Computed properties of ZrTi2RuN4 (R3m)

ZrTi2RuN4 was derived from ZrTi2VN4 (R3m; itself made from TiN by substitution) by replacing V by Ru.

Our DFT code relaxed the cell in r2SCAN, with our DFT code's soft PAW datasets, plane waves to 500 eV, Gaussian smearing of 0.1 eV. A copy was also relaxed with PBEsol (our DFT code) and the machine-learned potential PET-OMAD-S.

Computing times, on virtual CPUs of a shared AMD EPYC server
Method | k-points | One run
r2SCAN (our DFT code) | 15×15×15 | 3.4 min on 1 CPU
r2SCAN (VASP) | 15×15×15 | not given
PBEsol (our DFT code) | 15×15×15 | 2.1 min on 1 CPU
HSE06 (our DFT code) | 12×12×12 | 61 s on 16 CPUs
PET-OMAD-S | n/a | under 1 s on 1 CPU
One run is the wall time to compute the 8-atom cell from scratch, at fixed geometry with those k-points, plus any analysis of its bands, orbitals and charges, which differs between methods.

The density of states is a broadened average over interpolated bands, and can be 20% or more from the value at the Fermi level itself.

The crystal is trigonal (R3m). Its primitive cell in fractional coordinates:
a, b, c = 3.141, 3.141, 9.76 Å; α, β, γ = 99.26°, 99.26°, 60°
N 0.6272 0.6272 0.8816
N 0.8818 0.8818 0.6453
N 0.1238 0.1238 0.3713
N 0.3729 0.3729 0.1188
Ti 0.9984 0.9984 0.9952
Ti 0.7464 0.7464 0.2391
Ru 0.2467 0.2467 0.74
Zr 0.5029 0.5029 0.5088

At 0 K, PBEsol finds an imaginary vibration in a supercell of 1000 atoms, which may only come from too few k-points.

Formation energy (eV/atom): r2SCAN gives −1.320, PBEsol gives −1.296, PET-OMAD-S gives −1.339
Volume per atom (Å³): r2SCAN gives 10.24, PBEsol gives 10.00, PET-OMAD-S gives 9.92
Bulk modulus (GPa): PBEsol gives 282, PET-OMAD-S gives 260
Density of states at E_F (states/eV per atom): r2SCAN gives 0.24, PBEsol gives 0.25
Shear modulus (GPa): PBEsol gives 148, PET-OMAD-S gives 141
Debye temperature from elasticity (K): PBEsol gives 700, PET-OMAD-S gives 683
Highest phonon at Γ (cm⁻¹): PBEsol gives 689, PET-OMAD-S gives 633

It has no band gap in r2SCAN, and the states at the Fermi level are mainly Ti d. It has none in HSE06 either.